Crystal record: Na5MnSbO6 (P-31c)

The starting structure is that of Ag5HgSbO6 (P-31c), with Hg replaced by Mn, and Ag replaced by Na.

VASP relaxed the atoms and the lattice in PBE+U, with PBE PAW potentials (O, Na_pv, Mn_pv, Sb), a 520 eV cutoff, Gaussian smearing of 0.05 eV, U = 3.9 eV on Mn d and 5×5×2 k-points along the computed cell's own vectors. r2SCAN was run once at that geometry, with no U, from the same starting spins. The spins are collinear and spin–orbit coupling is left out, so no moment has an orbital part. An atom's moment is the part within a sphere round it, so the atoms' moments needn't add up to the cell's. In a test, such moments on V to Ni lay typically 0.2 to 0.4 μB from measured ordered moments. In a test, a search of spin orders like the one below ended with antiparallel spins for three in four known antiferromagnets, and with parallel ones for seven in eight ferromagnets.

Computing times, on virtual CPUs of a shared Intel Xeon server
Method | k-points | Work | Runs | Total CPU time
PBE+U (VASP) | 5×5×2 | 1 cell of 26 atoms, relaxed | 4 | 78 min
r2SCAN (VASP) | 5×5×2 | 1 cell of 26 atoms, fixed geometry | 1 | 49 min
A total includes any relaxation, mostly from another method's geometry, and further runs for band edges, spin states, other properties or references, whose cells and meshes can differ.

A machine-learned potential finds that the relaxed structure, once disturbed, distorts and gains about 155 meV per atom or more. The PBE+U formation energy is against the pure elements, each relaxed by the same method but with no U on Mn. It includes the fitted corrections of Wang et al. (2021) that the Materials Project uses: −0.687 eV for each O and −1.668 eV for each Mn. In a test on known compounds, such values lay typically 0.05 eV per atom from measured enthalpies, and over 0.18 in one case of ten. It doesn't show whether the crystal is stable against other compounds.

The crystal is trigonal, P-31c (No. 163), with a = 5.878 Å, c = 12.568 Å. These and the sites are of the conventional cell, and the computed one has 26 atoms.

Element | Site | Position | Spin moment in PBE+U (μB) | Spin moment in r2SCAN (μB)
O | 12i | 0.3908, 0.0321, 0.3414 | 0.02 | 0.03
Na | 4e | 0, 0, 0.1521 | 0.00 | 0.00
Na | 6g | 0, 1/2, 0 | 0.00 | 0.00
Mn | 2c | 1/3, 2/3, 1/4 | 4.62 | 4.54
Sb | 2d | 2/3, 1/3, 1/4 | 0.01 | 0.01

Property | Method and value
Net spin moment of the 26-atom cell | PBE+U gives 10.00 μB, r2SCAN gives 9.96 μB
Formation energy | PBE+U gives −1.690 eV/atom
Volume | PBE+U gives 14.46 Å³ per atom

In PBE+U the state given has parallel spins, and a gap at the computed k-points. Its spins started with sizes of 5 μB on Mn. The crystal was first relaxed from a start with parallel spins, and one other pattern of signs was then tried at that geometry. The first state is the one given. The other had antiparallel spins that cancel, and lay within 1 meV per atom of Mn of it, above or below. So small a difference leaves the true order open. The relaxation kept the symmetry of the atoms and their starting spins. Any distortions of under 0.02 Å were then averaged out.